Relaxed structures: AlCu

In AlCu, every Cu atom was replaced by Zn or Rh. Each began in the structure of AlCu, and the atoms and the lattice relaxed within its symmetry.

AlCu (I41/amd), relaxed in r2SCAN (our DFT code):
{"group": "I4_1/amd", "origin": 2, "cell": {"a": 3.686, "c": 7.761}, "sites": [["Al", "4a", 0, 0.25, 0.875], ["Cu", "4b", 0, 0.25, 0.375]]}

AlCu (I41/amd), relaxed in PBEsol (our DFT code):
{"group": "I4_1/amd", "origin": 2, "cell": {"a": 3.685, "c": 7.748}, "sites": [["Al", "4a", 0, 0.25, 0.875], ["Cu", "4b", 0, 0.25, 0.375]]}

AlCu (I41/amd), relaxed in SG4 (VASP):
{"group": "I4_1/amd", "origin": 2, "cell": {"a": 3.691, "c": 7.752}, "sites": [["Al", "4a", 0, 0.25, 0.875], ["Cu", "4b", 0, 0.25, 0.375]]}

AlCu (I41/amd), relaxed in LDA (Quantum ESPRESSO):
{"group": "I4_1/amd", "origin": 2, "cell": {"a": 3.639, "c": 7.657}, "sites": [["Al", "4a", 0, 0.25, 0.875], ["Cu", "4b", 0, 0.25, 0.375]]}

AlZn (I41/amd), relaxed in r2SCAN (our DFT code):
{"group": "I4_1/amd", "origin": 2, "cell": {"a": 3.941, "c": 7.907}, "sites": [["Al", "4a", 0, 0.25, 0.875], ["Zn", "4b", 0, 0.25, 0.375]]}

AlZn (I41/amd), relaxed in PBEsol (our DFT code):
{"group": "I4_1/amd", "origin": 2, "cell": {"a": 3.939, "c": 7.903}, "sites": [["Al", "4a", 0, 0.25, 0.875], ["Zn", "4b", 0, 0.25, 0.375]]}

AlZn (I41/amd), relaxed in SG4 (VASP):
{"group": "I4_1/amd", "origin": 2, "cell": {"a": 3.943, "c": 7.901}, "sites": [["Al", "4a", 0, 0.25, 0.875], ["Zn", "4b", 0, 0.25, 0.375]]}

AlZn (I41/amd), relaxed in LDA (Quantum ESPRESSO):
{"group": "I4_1/amd", "origin": 2, "cell": {"a": 3.887, "c": 7.82}, "sites": [["Al", "4a", 0, 0.25, 0.875], ["Zn", "4b", 0, 0.25, 0.375]]}

AlRh (I41/amd), unstable to distortion according to a learned potential, relaxed in r2SCAN (our DFT code):
{"group": "I4_1/amd", "origin": 2, "cell": {"a": 3.583, "c": 8.551}, "sites": [["Al", "4a", 0, 0.25, 0.875], ["Rh", "4b", 0, 0.25, 0.375]]}

AlRh (I41/amd), unstable to distortion according to a learned potential, relaxed in PBEsol (our DFT code):
{"group": "I4_1/amd", "origin": 2, "cell": {"a": 3.58, "c": 8.509}, "sites": [["Al", "4a", 0, 0.25, 0.875], ["Rh", "4b", 0, 0.25, 0.375]]}

AlRh (I41/amd), unstable to distortion according to a learned potential, relaxed in SG4 (VASP):
{"group": "I4_1/amd", "origin": 2, "cell": {"a": 3.585, "c": 8.486}, "sites": [["Al", "4a", 0, 0.25, 0.875], ["Rh", "4b", 0, 0.25, 0.375]]}

AlRh (I41/amd), unstable to distortion according to a learned potential, relaxed in LDA (Quantum ESPRESSO):
{"group": "I4_1/amd", "origin": 2, "cell": {"a": 3.553, "c": 8.457}, "sites": [["Al", "4a", 0, 0.25, 0.875], ["Rh", "4b", 0, 0.25, 0.375]]}

AlRh (I41/amd), held on the lattice of AlCu, relaxed in r2SCAN (our DFT code):
{"group": "I4_1/amd", "origin": 2, "cell": {"a": 3.686, "c": 7.761}, "sites": [["Al", "4a", 0, 0.25, 0.875], ["Rh", "4b", 0, 0.25, 0.375]]}

AlRh (I41/amd), held on the lattice of AlCu, relaxed in PBEsol (our DFT code):
{"group": "I4_1/amd", "origin": 2, "cell": {"a": 3.685, "c": 7.748}, "sites": [["Al", "4a", 0, 0.25, 0.875], ["Rh", "4b", 0, 0.25, 0.375]]}

AlRh (I41/amd), held on the lattice of AlCu, relaxed in SG4 (VASP):
{"group": "I4_1/amd", "origin": 2, "cell": {"a": 3.691, "c": 7.753}, "sites": [["Al", "4a", 0, 0.25, 0.875], ["Rh", "4b", 0, 0.25, 0.375]]}

AlRh (I41/amd), held on the lattice of AlCu, relaxed in LDA (Quantum ESPRESSO):
{"group": "I4_1/amd", "origin": 2, "cell": {"a": 3.64, "c": 7.657}, "sites": [["Al", "4a", 0, 0.25, 0.875], ["Rh", "4b", 0, 0.25, 0.375]]}
